Relaxed structures: Zn2Al2O5

Biaxial strain was applied to Zn2Al2O5 in the (10-10) plane. Positive strain is tensile. Indices refer to the conventional cell of the ordered crystal (P63/mmc). The atoms and the rest of the lattice relaxed, so that the only stress is the imposed one.

Zn2Al2O5 (P63/mmc), -1% biaxial strain in the (10-10) plane, relaxed in PBEsol (VASP):
{"group": "Cmcm", "cell": {"a": 3.056, "b": 5.405, "c": 22.089}, "sites": [["Al", "4a", 0, 0, 0], ["Al", "4c", 0, 0.3334, 0.75], ["O", "4c", 0, 0.3363, 0.25], ["O", "8f", 0, 0.3354, 0.041], ["O", "8f", 0, 0.3358, 0.6636], ["Zn", "8f", 0, 0.3347, 0.1295]]}

Zn2Al2O5 (P63/mmc), -2% biaxial strain in the (10-10) plane, relaxed in PBEsol (VASP):
{"group": "Cmcm", "cell": {"a": 3.025, "b": 5.468, "c": 21.866}, "sites": [["Al", "4a", 0, 0, 0], ["Al", "4c", 0, 0.3337, 0.75], ["O", "4c", 0, 0.3389, 0.25], ["O", "8f", 0, 0.3377, 0.041], ["O", "8f", 0, 0.3384, 0.6634], ["Zn", "8f", 0, 0.3359, 0.1298]]}

Zn2Al2O5 (P63/mmc), -3% biaxial strain in the (10-10) plane, relaxed in PBEsol (VASP):
{"group": "Cmcm", "cell": {"a": 2.994, "b": 5.534, "c": 21.643}, "sites": [["Al", "4a", 0, 0, 0], ["Al", "4c", 0, 0.3349, 0.75], ["O", "4c", 0, 0.3406, 0.25], ["O", "8f", 0, 0.3401, 0.041], ["O", "8f", 0, 0.3418, 0.6632], ["Zn", "8f", 0, 0.3363, 0.1301]]}

Zn2Al2O5 (P63/mmc), -3% biaxial strain in the (10-10) plane, other dimensions held, relaxed in PBEsol (VASP):
{"group": "Cmcm", "cell": {"a": 2.994, "b": 5.347, "c": 21.643}, "sites": [["Al", "4a", 0, 0, 0], ["Al", "4c", 0, 0.3351, 0.75], ["O", "4c", 0, 0.3362, 0.25], ["O", "8f", 0, 0.3355, 0.041], ["O", "8f", 0, 0.3385, 0.6635], ["Zn", "8f", 0, 0.3339, 0.1293]]}
